Relaxed structures: HfZr2Ti2N5

The amount of Ta in HfZr2Ti2N5 was varied, by putting it in place of one Zr atom in cells of 30 and 20 atoms. In each cell the atoms and the lattice relaxed.

HfZr2Ti2N5 (C2/m), relaxed in PBEsol:
{"group": "C2/m", "cell": {"a": 10.384, "b": 3.123, "c": 7.65, "beta": 119.5}, "sites": [["Hf", "2a", 0, 0, 0], ["N", "2c", 0, 0, 0.5], ["N", "4i", 0.0942, 0.5, 0.8939], ["N", "4i", 0.1964, 0, 0.3094], ["Ti", "4i", 0.1051, 0.5, 0.4036], ["Zr", "4i", 0.1962, 0, 0.7893]]}

Ta substituting for Zr in HfZr2Ti2N5 (C2/m), 16.7% Ta, relaxed in PBEsol:
30
Lattice="-5.178 -4.6758 -0.0064 -5.178 4.6758 -0.0064 3.7576 0 -6.6264" pbc="T T T"
Hf -1.421 -1.559 -6.627
Hf -6.599 0.001 -6.634
Hf -1.425 1.559 -6.625
N -2.807 -3.117 -5.939
N -2.821 0.028 -5.915
N -2.821 3.089 -5.915
Zr -4.247 -1.546 -5.238
Zr 0.931 -0.013 -5.231
Ta -4.245 1.559 -5.217
N -0.527 -1.588 -4.589
N -5.705 0.03 -4.595
N -0.543 1.559 -4.579
Ti -1.828 -3.117 -3.962
Ti -1.844 -0.002 -3.961
Ti -1.844 3.119 -3.961
N -3.305 1.559 -3.364
N -3.294 -1.559 -3.32
N -8.473 0 -3.326
Ti -4.755 -3.117 -2.687
Ti -4.749 0.009 -2.695
Ti -4.749 3.108 -2.695
N -6.048 -1.55 -2.058
N -0.87 -0.008 -2.051
N -6.049 1.559 -2.058
Zr -2.357 -1.563 -1.396
Zr -7.535 0.004 -1.402
Zr -2.358 1.559 -1.418
N -3.794 -3.117 -0.66
N -3.807 0.001 -0.711
N -3.807 3.117 -0.711

Ta substituting for Zr in HfZr2Ti2N5 (C2/m), 16.7% Ta, relaxed in r2SCAN:
30
Lattice="-5.2143 -4.7073 -0.0071 -5.2143 4.7073 -0.0071 3.783 0 -6.6785" pbc="T T T"
Hf -1.429 -4.704 -6.684
Hf -1.429 -1.572 -6.684
Hf -1.438 1.569 -6.673
N -2.823 -3.138 -5.997
N -2.837 0.029 -5.972
N -2.837 3.109 -5.972
Zr -4.267 -1.551 -5.265
Zr 0.948 -0.018 -5.258
Ta -4.275 1.569 -5.236
N -0.531 -1.594 -4.639
N -5.745 0.024 -4.646
N -0.539 1.569 -4.634
Ti -1.805 -3.138 -3.999
Ti -1.832 0.005 -3.99
Ti -1.832 3.133 -3.99
N -8.532 0.001 -3.353
N -3.328 1.569 -3.392
N -3.318 -1.571 -3.346
Ti -4.82 -3.138 -2.713
Ti -4.804 0.017 -2.721
Ti -4.804 3.121 -2.721
N -6.095 -1.559 -2.061
N -0.881 -0.01 -2.054
N -6.099 1.569 -2.06
Zr -2.384 -1.573 -1.422
Zr -7.598 0.004 -1.429
Zr -2.386 1.569 -1.44
N -3.823 -3.138 -0.656
N -3.839 0 -0.704
N -3.839 3.138 -0.704

Ta substituting for Zr in HfZr2Ti2N5 (C2/m), 25% Ta, relaxed in PBEsol:
20
Lattice="-5.1643 1.5537 -0.003 0.0026 6.2235 0.0028 -1.414 -1.5595 -6.6332" pbc="T T T"
Hf -1.414 1.548 -6.624
Hf -1.417 4.667 -6.623
N -2.822 0.026 -5.92
N -2.813 3.08 -5.911
Ta -4.236 1.558 -5.209
Zr -4.232 4.664 -5.235
N -5.686 3.085 -4.592
N -5.686 6.245 -4.59
Ti -1.811 -0.004 -3.968
Ti -1.819 3.102 -3.965
N -3.295 1.555 -3.359
N -3.275 4.659 -3.322
Ti -4.745 3.101 -2.692
Ti -4.739 6.232 -2.683
N -0.869 -0.004 -2.053
N -0.86 3.113 -2.047
Zr -2.355 1.555 -1.413
Zr -2.35 4.664 -1.392
N -3.779 3.104 -0.662
N -3.802 6.225 -0.703

Ta substituting for Zr in HfZr2Ti2N5 (C2/m), 25% Ta, relaxed in r2SCAN:
20
Lattice="-5.2034 1.5661 -0.0073 0.0011 6.2681 0 -1.4288 -1.5673 -6.6823" pbc="T T T"
Hf -1.429 -1.565 -6.679
Hf -1.432 1.562 -6.674
N -2.845 0.032 -5.977
N -2.838 3.106 -5.972
Zr -4.254 4.702 -5.261
Ta -4.27 1.579 -5.218
N -5.73 3.116 -4.654
N -5.729 6.288 -4.651
Ti -1.789 -0.003 -3.995
Ti -1.809 3.12 -3.995
N -3.321 1.567 -3.386
N -3.301 4.694 -3.349
Ti -4.81 3.122 -2.732
Ti -4.801 6.284 -2.717
N -0.884 -0.003 -2.048
N -0.874 3.138 -2.046
Zr -2.388 1.566 -1.443
Zr -2.386 4.7 -1.421
N -3.811 3.128 -0.655
N -3.836 6.27 -0.698
